Relaxed structures: WTiMo2C4

In WTiMo2C4, every Mo atom was replaced by V, Nb or Ru. Each began in the structure of WTiMo2C4, and the atoms and the lattice relaxed within its symmetry.

WTiMo2C4 (Pmm2), relaxed in PBEsol:
{"group": "Pmm2", "cell": {"a": 2.795, "b": 2.913, "c": 10.095}, "sites": [["C", "1a", 0, 0, 0.5062], ["C", "1a", 0, 0, 0.9981], ["C", "1b", 0, 0.5, 0.2446], ["C", "1b", 0, 0.5, 0.7515], ["Mo", "1d", 0.5, 0.5, 0.0829], ["Mo", "1d", 0.5, 0.5, 0.5854], ["Ti", "1c", 0.5, 0, 0.3308], ["W", "1c", 0.5, 0, 0.8338]]}

WTiV2C4 (Pmm2), relaxed in PBEsol:
{"group": "Pmm2", "cell": {"a": 2.719, "b": 2.859, "c": 9.996}, "sites": [["C", "1a", 0, 0, 0.0021], ["C", "1a", 0, 0, 0.5078], ["C", "1b", 0, 0.5, 0.2401], ["C", "1b", 0, 0.5, 0.7468], ["Ti", "1c", 0.5, 0, 0.3335], ["V", "1d", 0.5, 0.5, 0.0822], ["V", "1d", 0.5, 0.5, 0.5865], ["W", "1c", 0.5, 0, 0.8343]]}

WTiNb2C4 (Pmm2), relaxed in PBEsol:
{"group": "Pmm2", "cell": {"a": 2.822, "b": 2.968, "c": 10.39}, "sites": [["C", "1a", 0, 0, 0.4999], ["C", "1a", 0, 0, 0.9938], ["C", "1b", 0, 0.5, 0.249], ["C", "1b", 0, 0.5, 0.7545], ["Nb", "1d", 0.5, 0.5, 0.0823], ["Nb", "1d", 0.5, 0.5, 0.5858], ["Ti", "1c", 0.5, 0, 0.3335], ["W", "1c", 0.5, 0, 0.8346]]}

WTiRu2C4 (Pmm2), relaxed in PBEsol:
{"group": "Pmm2", "cell": {"a": 2.764, "b": 2.854, "c": 9.965}, "sites": [["C", "1a", 0, 0, 0.0012], ["C", "1a", 0, 0, 0.4976], ["C", "1b", 0, 0.5, 0.2444], ["C", "1b", 0, 0.5, 0.7553], ["Ru", "1d", 0.5, 0.5, 0.0838], ["Ru", "1d", 0.5, 0.5, 0.5847], ["Ti", "1c", 0.5, 0, 0.3304], ["W", "1c", 0.5, 0, 0.8359]]}

WTiNb2C4 (Pmm2), held on the lattice of WTiMo2C4, relaxed in r2SCAN:
{"group": "Pmm2", "cell": {"a": 2.803, "b": 2.936, "c": 10.176}, "sites": [["C", "1a", 0, 0, 0.4982], ["C", "1a", 0, 0, 0.9949], ["C", "1b", 0, 0.5, 0.2506], ["C", "1b", 0, 0.5, 0.7541], ["Nb", "1d", 0.5, 0.5, 0.0823], ["Nb", "1d", 0.5, 0.5, 0.5856], ["Ti", "1c", 0.5, 0, 0.3334], ["W", "1c", 0.5, 0, 0.8342]]}

WTiNb2C4 (Pmm2), held on the lattice of WTiMo2C4, relaxed in PBEsol:
{"group": "Pmm2", "cell": {"a": 2.795, "b": 2.913, "c": 10.095}, "sites": [["C", "1a", 0, 0, 0.4985], ["C", "1a", 0, 0, 0.9947], ["C", "1b", 0, 0.5, 0.2512], ["C", "1b", 0, 0.5, 0.7537], ["Nb", "1d", 0.5, 0.5, 0.0838], ["Nb", "1d", 0.5, 0.5, 0.5839], ["Ti", "1c", 0.5, 0, 0.3334], ["W", "1c", 0.5, 0, 0.8341]]}
